Rb6Tl3AsP2 (C2)

This crystal was derived from Cs2TlAs (Amm2) by replacing Cs by Rb, then replacing 66.7% of the As by P in an ordered pattern.

How was it computed?
Structure relaxed by r2SCAN in the program VASP. Also run on that structure: the hybrid HSE06 (VASP). Relaxed separately: PBEsol (VASP).

Computing times, on virtual CPUs of a shared Intel Xeon server
Method | k-points | One run
r2SCAN (VASP) | 4×3×3 | 5.4 min on 2 CPUs
PBEsol (VASP) | 4×3×3 | 5.1 min on 1 CPU
HSE06 (VASP) | 2×2×2 | 1.7 min on 12 CPUs
One run is the wall time to compute the 12-atom cell from scratch, at fixed geometry with those k-points, plus any analysis of its bands, orbitals and charges, which differs between methods.

Spin-orbit coupling is left out of the properties listed below, though the crystal holds Tl. The formation energy's elemental references include orthorhombic P.

What does the calculation predict?
Property | r2SCAN | HSE06 | PBEsol
Band gap (eV) | 0.48 | 0.73 | 0.30
Formation energy (eV/atom) | −0.349 | n/a | −0.222
Volume per atom (Å³) | 38.75 | n/a | 37.54
Bulk modulus (GPa) | 16 | n/a | 16
Harmonic-mean hole mass (m_e) | 0.79 | n/a | 0.54
Shear modulus (GPa) | 7 | n/a | 7

In r2SCAN the gap is indirect; the valence edge is mainly P p and As p; the conduction edge is mainly Tl p.

What is known of its stability?
At 0 K, PBEsol finds no imaginary vibration at the zone centre.

Where are the atoms?
The crystal is monoclinic (C2). Its primitive cell in extended XYZ format, in Å:
12
Lattice="4.3264 5.4181 0 4.3273 -2.7098 -6.6103 -4.3273 2.7098 -6.6103" pbc="T T T"
As 2.163 0 -7.58
P 2.181 2.693 -0.954
P 2.145 5.434 -7.564
Rb 4.325 5.399 -0.019
Rb 0.001 2.728 -6.629
Rb 4.327 2.709 -6.606
Rb 2.163 0 -3.949
Rb 2.14 2.647 -10.589
Rb 2.186 5.48 -3.979
Tl 4.233 5.396 -9.246
Tl 0.093 2.731 -2.636
Tl 4.327 2.709 -2.609